Relaxed structures: TaWSi3C5

In TaWSi3C5, every W atom was replaced by V, Cr or Mo. Each began in the structure of TaWSi3C5, and the atoms and the lattice relaxed within its symmetry.

TaWSi3C5 (P3m1), unstable to distortion according to a learned potential, relaxed in PBEsol (VASP):
{"group": "P3m1", "cell": {"a": 3.137, "c": 13.521}, "sites": [["C", "1a", 0, 0, 0.5559], ["C", "1a", 0, 0, 0.9252], ["C", "1b", "1/3", "2/3", 0.1472], ["C", "1b", "1/3", "2/3", 0.7419], ["C", "1c", "2/3", "1/3", 0.3705], ["Si", "1a", 0, 0, 0.4137], ["Si", "1a", 0, 0, 0.7858], ["Si", "1b", "1/3", "2/3", 0.5997], ["Ta", "1b", "1/3", "2/3", 0.9951], ["W", "1c", "2/3", "1/3", 0.2149]]}

TaVSi3C5 (P3m1), relaxed in PBEsol (VASP):
{"group": "P3m1", "cell": {"a": 3.146, "c": 13.111}, "sites": [["C", "1a", 0, 0, 0.5507], ["C", "1a", 0, 0, 0.9311], ["C", "1b", "1/3", "2/3", 0.1634], ["C", "1b", "1/3", "2/3", 0.7424], ["C", "1c", "2/3", "1/3", 0.3618], ["Si", "1a", 0, 0, 0.4039], ["Si", "1a", 0, 0, 0.7879], ["Si", "1b", "1/3", "2/3", 0.5959], ["Ta", "1b", "1/3", "2/3", 0.0045], ["V", "1c", "2/3", "1/3", 0.2084]]}

TaCrSi3C5 (P3m1), spin-polarized, relaxed in PBEsol (VASP):
{"group": "P3m1", "cell": {"a": 3.143, "c": 13.011}, "sites": [["C", "1a", 0, 0, 0.5498], ["C", "1a", 0, 0, 0.9331], ["C", "1b", "1/3", "2/3", 0.1671], ["C", "1b", "1/3", "2/3", 0.7429], ["C", "1c", "2/3", "1/3", 0.3598], ["Cr", "1c", "2/3", "1/3", 0.2063], ["Si", "1a", 0, 0, 0.4012], ["Si", "1a", 0, 0, 0.7883], ["Si", "1b", "1/3", "2/3", 0.5949], ["Ta", "1b", "1/3", "2/3", 0.0066]]}

TaMoSi3C5 (P3m1), relaxed in PBEsol (VASP):
{"group": "P3m1", "cell": {"a": 3.137, "c": 13.496}, "sites": [["C", "1a", 0, 0, 0.5558], ["C", "1a", 0, 0, 0.9256], ["C", "1b", "1/3", "2/3", 0.1473], ["C", "1b", "1/3", "2/3", 0.7421], ["C", "1c", "2/3", "1/3", 0.3705], ["Mo", "1c", "2/3", "1/3", 0.2148], ["Si", "1a", 0, 0, 0.413], ["Si", "1a", 0, 0, 0.7859], ["Si", "1b", "1/3", "2/3", 0.5995], ["Ta", "1b", "1/3", "2/3", 0.9955]]}
